Monoclinic HfZrW2C2N2 from first principles

This crystal was derived from HfWCN (P3m1; itself made from NbN by substitution) by making a 2 + 2 superlattice of Hf and Zr (11-20) planes.

How was it computed?
VASP relaxed the cell in PBEsol, with PBE PAW potentials (C, N, Zr_sv, Hf_pv, W_sv), a 520 eV cutoff, Gaussian smearing of 0.1 eV. A copy was also relaxed with the machine-learned potential PET-MAD-S 1.6.

Computing times, on virtual CPUs of a shared server
Method | k-points | One run
PBEsol (VASP) | 6×6×6 | 3.6 min on 12 CPUs
PET-MAD-S 1.6 | n/a | under 1 s on 1 CPU
One run is the wall time to compute the 16-atom cell from scratch, at fixed geometry with those k-points, plus any analysis of its bands, orbitals and charges, which differs between methods.

The density of states is a broadened average over interpolated bands, and can be 20% or more from the value at the Fermi level itself. The formation energy's elemental references include diamond-cubic C. The k-mesh alone can make changes of about 3% in the density of states, so its trend here is hardly resolved.

Where are the atoms?
data_HfZrW2C2N2
_symmetry_space_group_name_H-M 'Pc'
_symmetry_Int_Tables_number 7
_cell_length_a 5.778
_cell_length_b 5.962
_cell_length_c 5.153
_cell_angle_alpha 90
_cell_angle_beta 90.01
_cell_angle_gamma 90
loop_
_atom_site_label
_atom_site_fract_x
_atom_site_fract_y
_atom_site_fract_z
C1 0.5219 0.6264 0.3321
C2 0.5203 0.1237 0.3338
N1 0.9806 0.6271 0.3318
N2 0.9824 0.1229 0.3345
Zr1 0.2499 0.3751 0.1675
Hf1 0.2503 0.1248 0.6672
W1 0.7473 0.3747 0.1665
W2 0.7474 0.1246 0.6666

What does the calculation predict?
Method | Formation energy (eV/atom) | Volume per atom (Å³) | Bulk modulus (GPa) | Density of states within 0.4 eV of E_F (states/eV per atom)
PBEsol | −0.722 | 11.09 | n/a | 0.37
PET-MAD-S 1.6 | −0.728 | 11.35 | 277 | n/a

It has no band gap in PBEsol.

What is known of its stability?
At 0 K, PET-MAD-S 1.6 finds no imaginary vibration in a supercell of 32 atoms.